Relaxed structures: AlBiO3

Films of AlBiO3 with (11-20) faces were cut to different thicknesses. Each has the bulk's composition, and bare surfaces. Indices refer to the conventional cell of the ordered crystal (R-3). The in-plane lattice was held at the bulk's, and all atoms relaxed.

AlBiO3 (R-3), relaxed in PBEsol:
{"group": "R-3", "cell": {"a": 5.002, "c": 19.969}, "sites": [["Al", "6c", 0, 0, 0.1666], ["Bi", "6c", 0, 0, 0.3982], ["O", "18f", 0.0002, 0.3668, 0.4477]]}

The (11-20) surface of AlBiO3 (R-3), 5.0 Å film, relaxed in PBEsol:
20
Lattice="8.8098 -0.2369 0 -2.9571 6.6258 0 0 0 17.3748" pbc="T T F"
O 6.858 1.61 6.54
O -0.07 3.9 6.549
O 1.969 6.027 6.64
Bi 6.471 3.843 6.897
Bi 0.025 1.923 7.285
Al 5.428 0.809 7.561
Al 0.618 5.388 7.561
O 3.602 0.607 8.259
O 5.373 2.642 8.298
O -1.227 5.313 8.288
O 6.363 0.315 9.077
O -0.676 2.588 9.115
O 1.196 4.507 9.087
Al 6.309 2.149 9.814
Al -0.649 4.432 9.814
Bi 2.902 1.271 10.09
Bi 2.308 5.741 10.478
O 6.811 3.556 10.734
O 4.878 1.347 10.834
O 0.039 5.92 10.825

The (11-20) surface of AlBiO3 (R-3), 7.6 Å film, relaxed in PBEsol:
30
Lattice="8.8098 -0.2369 0 -2.9571 6.6258 0 0 0 19.8922" pbc="T T F"
O 6.714 1.763 6.535
O -0.209 4.033 6.536
O 1.87 6.129 6.644
Bi 6.345 3.98 7.049
Bi -0.125 2.068 7.268
Al 5.284 0.939 7.559
Al 0.493 5.52 7.562
O 3.474 0.723 8.229
O 5.341 2.694 8.427
O -1.255 5.327 8.422
O 6.257 0.362 8.994
O 1.159 4.616 9.006
O -0.776 2.673 9.159
Bi 3.065 5.064 9.804
Al 6.35 2.009 9.948
Al -0.497 4.38 9.945
Bi 2.788 1.325 10.088
O 6.629 3.715 10.733
O 4.694 1.773 10.887
O -0.404 6.027 10.899
O 7.108 1.062 11.471
O 0.512 3.695 11.465
O 2.378 5.666 11.663
Al 5.36 0.869 12.33
Al 0.569 5.45 12.333
Bi 5.978 4.32 12.624
Bi -0.492 2.409 12.843
O 3.983 0.259 13.249
O 6.062 2.356 13.356
O -0.861 4.626 13.357

The (11-20) surface of AlBiO3 (R-3), 10.1 Å film, relaxed in PBEsol:
40
Lattice="8.8098 -0.2369 0 -2.9571 6.6258 0 0 0 22.4097" pbc="T T F"
O 6.787 1.694 6.567
O -0.148 3.967 6.563
O 1.949 6.049 6.665
Bi 6.391 3.924 7.016
Bi -0.072 2.024 7.352
Al 5.34 0.881 7.561
Al 0.54 5.471 7.559
O 3.527 0.675 8.189
O 5.347 2.664 8.391
O -1.24 5.323 8.378
O 6.272 0.35 9.042
O 1.152 4.598 9.046
O -0.779 2.676 9.21
Bi 2.985 5.111 9.944
Bi 2.852 1.306 10.045
Al 6.306 2.053 9.955
Al -0.551 4.429 9.954
O 6.543 3.796 10.649
O 4.702 1.748 10.903
O -0.375 6.048 10.9
O 7.034 1.21 11.507
O 0.344 3.772 11.51
O 2.236 5.787 11.761
Bi 0.075 1.889 12.365
Al 5.43 0.905 12.455
Bi 5.794 4.472 12.465
Al 0.521 5.391 12.456
O 3.706 0.519 13.2
O 5.464 2.607 13.367
O -1.183 5.222 13.363
O 6.389 0.293 14.019
O 1.209 4.497 14.031
O -0.601 2.519 14.22
Al 6.396 2.076 14.849
Al -0.571 4.349 14.85
Bi 2.999 1.17 15.058
Bi 2.388 5.659 15.394
O 6.83 3.534 15.745
O 4.949 1.264 15.843
O 0.117 5.853 15.847
